Relaxed structures: RhIn2

Superlattices of RhIn2 and CoIn2 were built with (100) interfaces. Each has n planes of Rh and then n of Co, and n was varied. Each stands free: its atoms and lattice relaxed, so the two kinds of layer share one in-plane lattice. The two pure crystals are given unstrained, in the same structure.

RhIn2 (P4/mmm), relaxed in vdW-DF-cx (SIESTA):
{"group": "P4/mmm", "cell": {"a": 4.603, "c": 3.015}, "sites": [["In", "2e", 0, 0.5, 0.5], ["Rh", "1a", 0, 0, 0]]}

CoRhIn4 (Pmmm), 1 + 1 superlattice, relaxed in PBEsol (VASP):
{"group": "Pmmm", "cell": {"a": 2.946, "b": 4.505, "c": 8.975}, "sites": [["Co", "1a", 0, 0, 0], ["In", "1f", 0.5, 0.5, 0], ["In", "1h", 0.5, 0.5, 0.5], ["In", "2s", 0.5, 0, 0.2422], ["Rh", "1c", 0, 0, 0.5]]}

CoRhIn4 (Pmmm), 1 + 1 superlattice, relaxed in vdW-DF-cx (SIESTA):
{"group": "Pmmm", "cell": {"a": 2.973, "b": 4.535, "c": 9.033}, "sites": [["Co", "1a", 0, 0, 0], ["In", "1f", 0.5, 0.5, 0], ["In", "1h", 0.5, 0.5, 0.5], ["In", "2s", 0.5, 0, 0.2422], ["Rh", "1c", 0, 0, 0.5]]}

CoRhIn4 (Pmmm), 2 + 2 superlattice, relaxed in r2SCAN (VASP):
{"group": "Pmmm", "cell": {"a": 2.967, "b": 4.534, "c": 18.07}, "sites": [["Co", "2q", 0, 0, 0.378], ["In", "1b", 0.5, 0, 0], ["In", "1d", 0.5, 0, 0.5], ["In", "2s", 0.5, 0, 0.2574], ["In", "2t", 0.5, 0.5, 0.1287], ["In", "2t", 0.5, 0.5, 0.3785], ["Rh", "2q", 0, 0, 0.128]]}

CoRhIn4 (Pmmm), 2 + 2 superlattice, relaxed in PBEsol (VASP):
{"group": "Pmmm", "cell": {"a": 2.948, "b": 4.503, "c": 17.947}, "sites": [["Co", "2q", 0, 0, 0.3781], ["In", "1b", 0.5, 0, 0], ["In", "1d", 0.5, 0, 0.5], ["In", "2s", 0.5, 0, 0.2573], ["In", "2t", 0.5, 0.5, 0.1286], ["In", "2t", 0.5, 0.5, 0.3786], ["Rh", "2q", 0, 0, 0.1281]]}

CoRhIn4 (Pmmm), 2 + 2 superlattice, relaxed in vdW-DF-cx (SIESTA):
{"group": "Pmmm", "cell": {"a": 2.974, "b": 4.534, "c": 18.073}, "sites": [["Co", "2q", 0, 0, 0.3782], ["In", "1b", 0.5, 0, 0], ["In", "1d", 0.5, 0, 0.5], ["In", "2s", 0.5, 0, 0.2574], ["In", "2t", 0.5, 0.5, 0.1286], ["In", "2t", 0.5, 0.5, 0.3786], ["Rh", "2q", 0, 0, 0.1282]]}

CoIn2 (P4/mmm), relaxed in PBEsol (VASP):
{"group": "P4/mmm", "cell": {"a": 4.422, "c": 2.891}, "sites": [["Co", "1a", 0, 0, 0], ["In", "2e", 0, 0.5, 0.5]]}

CoIn2 (P4/mmm), relaxed in vdW-DF-cx (SIESTA):
{"group": "P4/mmm", "cell": {"a": 4.447, "c": 2.918}, "sites": [["Co", "1a", 0, 0, 0], ["In", "2e", 0, 0.5, 0.5]]}
